Crystal record: TiMo2 (P4/nmm)

TiMo2 was modelled from TaMo2 (P4/nmm) by replacing Ta by Ti.

How was it computed?
Structure relaxed by r2SCAN in our DFT code. Relaxed separately: PBEsol (our DFT code).

Computing times, on virtual CPUs of a shared AMD EPYC server
Method | k-points | One run
r2SCAN (our DFT code) | 12×12×4 | 49 s on 1 CPU
PBEsol (our DFT code) | 12×12×4 | 23 s on 1 CPU
OFR2 (VASP) | 12×12×4 | not given
LAK (VASP) | 12×12×4 | not given
HSE06 (our DFT code) | 10×10×3 | 37 s on 4 CPUs
HISS (our DFT code) | 10×10×3 | 31 s on 4 CPUs
One run is the wall time to compute the 6-atom cell from scratch, at fixed geometry with those k-points, plus any analysis of its bands, orbitals and charges, which differs between methods.

The plasma energy is the unscreened one, from the bands' slopes on the Fermi surface, which was sampled on a fine grid of its own, and not on the k-mesh. It is not the plasmon's energy, which is shifted by transitions between bands. Among metals that have been measured, Drude fits to optical data mostly come within 10% of such values for simple and noble metals. They are up to about 40% lower for transition metals and their compounds, and lower still for strongly correlated ones. The mean over directions is a root mean square. The resistivity is only the part that phonons cause in a perfect, ordered crystal, by the Boltzmann equation with harmonic phonons and no thermal expansion. In tests, half of 74 compounds measured 1.1 to 2 times r2SCAN's value, or 1.2 to 2.1 times PBEsol's, in part from their defects. A quarter measured more, carbides often several times as much, and a few about a third less than was computed. The mean over directions is the inverse of the mean conductivity, and is near a polycrystal's value.

Where are the atoms?
The crystal is tetragonal (P4/nmm). Its primitive cell in extended XYZ format, in Å:
6
Lattice="3.1478 0 0 0 3.1478 0 0 0 9.6601" pbc="T T T"
Mo 1.574 0 3.999
Mo 0 1.574 5.661
Mo 1.574 0 7.158
Mo 0 1.574 2.503
Ti 1.574 0 0.913
Ti 0 1.574 8.747

What does the calculation predict?
Property | r2SCAN | PBEsol
Formation energy (eV/atom) | −0.071 | −0.079
Volume per atom (Å³) | 15.95 | 15.55
Resistivity from phonons at 300 K (mean over directions), in μΩ cm | n/a | 32.21
Drude plasma energy (mean over directions), in eV | 5.04 | 5.22

It has no band gap in r2SCAN, and the states at the Fermi level are mainly Ti d and Mo d. It has none in HSE06 or HISS either.

What has been measured?
A sample of this composition has been made, with a cell that fits Im-3m (quoted by Blazina et al., 1982).

What is known of its stability?
At 0 K, r2SCAN finds an imaginary vibration in a supercell of 192 atoms, which may only come from too few k-points, though PBEsol finds no imaginary vibration in a supercell of 192 atoms.